Relaxed structures: SiC

A uniaxial stress strained SiC along [1-100]. Positive strain is tensile. The atoms and the rest of the lattice relaxed, so that the only stress is the imposed one.

SiC (R3m), +1.5% uniaxial strain along [1-100], other dimensions held, relaxed in HSE06:
{"group": "Cm", "cell": {"a": 5.403, "b": 3.074, "c": 72.905, "beta": 91.42}, "sites": [["C", "2a", 0.0119, 0.5, 0.5258], ["C", "2a", 0.0141, 0, 0.0431], ["C", "2a", 0.0397, 0.5, 0.6292], ["C", "2a", 0.0596, 0, 0.181], ["C", "2a", 0.0806, 0.5, 0.7327], ["C", "2a", 0.0825, 0, 0.25], ["C", "2a", 0.1082, 0.5, 0.8361], ["C", "2a", 0.1282, 0, 0.3879], ["C", "2a", 0.1489, 0.5, 0.9395], ["C", "2a", 0.1513, 0, 0.4569], ["C", "2a", 0.1943, 0.5, 0.0776], ["C", "2a", 0.1971, 0, 0.5948], ["C", "2a", 0.217, 0.5, 0.1466], ["C", "2a", 0.2201, 0, 0.6638], ["C", "2a", 0.2627, 0.5, 0.2845], ["C", "2a", 0.2657, 0, 0.8017], ["C", "2a", 0.2856, 0.5, 0.3535], ["C", "2a", 0.2885, 0, 0.8707], ["C", "2a", 0.3316, 0.5, 0.4914], ["C", "2a", 0.3338, 0, 0.0085], ["C", "2a", 0.3545, 0.5, 0.5604], ["C", "2a", 0.3746, 0, 0.112], ["C", "2a", 0.4004, 0.5, 0.6982], ["C", "2a", 0.4021, 0, 0.2154], ["C", "2a", 0.4231, 0.5, 0.7672], ["C", "2a", 0.443, 0, 0.3189], ["C", "2a", 0.4687, 0.5, 0.9051], ["C", "2a", 0.4708, 0, 0.4223], ["C", "2a", 0.4914, 0.5, 0.9741], ["Si", "2a", 0.0195, 0.5, 0.5518], ["Si", "2a", 0.0236, 0, 0.069], ["Si", "2a", 0.0494, 0.5, 0.6552], ["Si", "2a", 0.0672, 0, 0.2069], ["Si", "2a", 0.0882, 0.5, 0.7586], ["Si", "2a", 0.092, 0, 0.2759], ["Si", "2a", 0.1178, 0.5, 0.8621], ["Si", "2a", 0.1359, 0, 0.4138], ["Si", "2a", 0.1564, 0.5, 0.9655], ["Si", "2a", 0.1609, 0, 0.4828], ["Si", "2a", 0.2038, 0.5, 0.1035], ["Si", "2a", 0.2048, 0, 0.6207], ["Si", "2a", 0.2246, 0.5, 0.1725], ["Si", "2a", 0.2296, 0, 0.6897], ["Si", "2a", 0.2723, 0.5, 0.3104], ["Si", "2a", 0.2733, 0, 0.8276], ["Si", "2a", 0.2932, 0.5, 0.3794], ["Si", "2a", 0.298, 0, 0.8966], ["Si", "2a", 0.3412, 0.5, 0.5173], ["Si", "2a", 0.3434, 0, 0.0345], ["Si", "2a", 0.3621, 0.5, 0.5863], ["Si", "2a", 0.3821, 0, 0.138], ["Si", "2a", 0.4099, 0.5, 0.7242], ["Si", "2a", 0.4118, 0, 0.2414], ["Si", "2a", 0.4307, 0.5, 0.7932], ["Si", "2a", 0.4506, 0, 0.3449], ["Si", "2a", 0.4782, 0.5, 0.931], ["Si", "2a", 0.4805, 0, 0.4483], ["Si", "2a", 0.4989, 0.5, 0]]}

SiC (R3m), +1.5% uniaxial strain along [1-100], other dimensions held, relaxed in r2SCAN:
{"group": "Cm", "cell": {"a": 5.412, "b": 3.079, "c": 73.036, "beta": 91.42}, "sites": [["C", "2a", 0.0118, 0.5, 0.5258], ["C", "2a", 0.0141, 0, 0.0431], ["C", "2a", 0.0398, 0.5, 0.6292], ["C", "2a", 0.0595, 0, 0.181], ["C", "2a", 0.0806, 0.5, 0.7327], ["C", "2a", 0.0824, 0, 0.25], ["C", "2a", 0.1083, 0.5, 0.8361], ["C", "2a", 0.1282, 0, 0.3879], ["C", "2a", 0.1489, 0.5, 0.9395], ["C", "2a", 0.1512, 0, 0.4569], ["C", "2a", 0.1942, 0.5, 0.0776], ["C", "2a", 0.1972, 0, 0.5948], ["C", "2a", 0.217, 0.5, 0.1466], ["C", "2a", 0.2202, 0, 0.6638], ["C", "2a", 0.2626, 0.5, 0.2845], ["C", "2a", 0.2658, 0, 0.8017], ["C", "2a", 0.2856, 0.5, 0.3535], ["C", "2a", 0.2886, 0, 0.8707], ["C", "2a", 0.3315, 0.5, 0.4914], ["C", "2a", 0.3339, 0, 0.0085], ["C", "2a", 0.3545, 0.5, 0.5604], ["C", "2a", 0.3744, 0, 0.112], ["C", "2a", 0.4004, 0.5, 0.6982], ["C", "2a", 0.4021, 0, 0.2154], ["C", "2a", 0.4232, 0.5, 0.7672], ["C", "2a", 0.4429, 0, 0.3189], ["C", "2a", 0.4687, 0.5, 0.9051], ["C", "2a", 0.4709, 0, 0.4223], ["C", "2a", 0.4914, 0.5, 0.9741], ["Si", "2a", 0.0194, 0.5, 0.5518], ["Si", "2a", 0.0236, 0, 0.069], ["Si", "2a", 0.0495, 0.5, 0.6552], ["Si", "2a", 0.0671, 0, 0.2069], ["Si", "2a", 0.0882, 0.5, 0.7586], ["Si", "2a", 0.092, 0, 0.2759], ["Si", "2a", 0.118, 0.5, 0.8621], ["Si", "2a", 0.1359, 0, 0.4138], ["Si", "2a", 0.1564, 0.5, 0.9655], ["Si", "2a", 0.1609, 0, 0.4828], ["Si", "2a", 0.2037, 0.5, 0.1035], ["Si", "2a", 0.2048, 0, 0.6207], ["Si", "2a", 0.2245, 0.5, 0.1725], ["Si", "2a", 0.2298, 0, 0.6897], ["Si", "2a", 0.2722, 0.5, 0.3104], ["Si", "2a", 0.2734, 0, 0.8276], ["Si", "2a", 0.2932, 0.5, 0.3794], ["Si", "2a", 0.2981, 0, 0.8966], ["Si", "2a", 0.3411, 0.5, 0.5173], ["Si", "2a", 0.3435, 0, 0.0345], ["Si", "2a", 0.3621, 0.5, 0.5863], ["Si", "2a", 0.3819, 0, 0.138], ["Si", "2a", 0.41, 0.5, 0.7241], ["Si", "2a", 0.4118, 0, 0.2414], ["Si", "2a", 0.4308, 0.5, 0.7932], ["Si", "2a", 0.4505, 0, 0.3449], ["Si", "2a", 0.4782, 0.5, 0.931], ["Si", "2a", 0.4806, 0, 0.4483], ["Si", "2a", 0.4989, 0.5, 0]]}
